Relaxed structures: Ag3Cd

In Ag3Cd, every Ag atom was replaced by Mg, Au or Hg. Each began in the structure of Ag3Cd, and the atoms and the lattice relaxed within its symmetry.

Ag3Cd (P63/mmc), relaxed in PBE (GPAW):
{"group": "P6_3/mmc", "cell": {"a": 5.918, "c": 4.871}, "sites": [["Ag", "6h", 0.1654, 0.3308, 0.25], ["Cd", "2d", "1/3", "2/3", 0.75]]}

Au3Cd (P63/mmc), relaxed in PBE (GPAW) (doubtful):
{"group": "P6_3/mmc", "cell": {"a": 5.915, "c": 4.92}, "sites": [["Au", "6h", 0.1666, 0.3332, 0.25], ["Cd", "2d", "1/3", "2/3", 0.75]]}

Hg3Cd (P63/mmc), unstable to distortion according to a learned potential, relaxed in PBE (GPAW) (doubtful):
{"group": "P6_3/mmc", "cell": {"a": 6.592, "c": 5.461}, "sites": [["Cd", "2d", "1/3", "2/3", 0.75], ["Hg", "6h", 0.1681, 0.3361, 0.25]]}

Hg3Cd (P63/mmc), held on the lattice of Ag3Cd, relaxed in PBE (GPAW):
{"group": "P6_3/mmc", "cell": {"a": 5.918, "c": 4.871}, "sites": [["Cd", "2d", "1/3", "2/3", 0.75], ["Hg", "6h", 0.1676, 0.3351, 0.25]]}
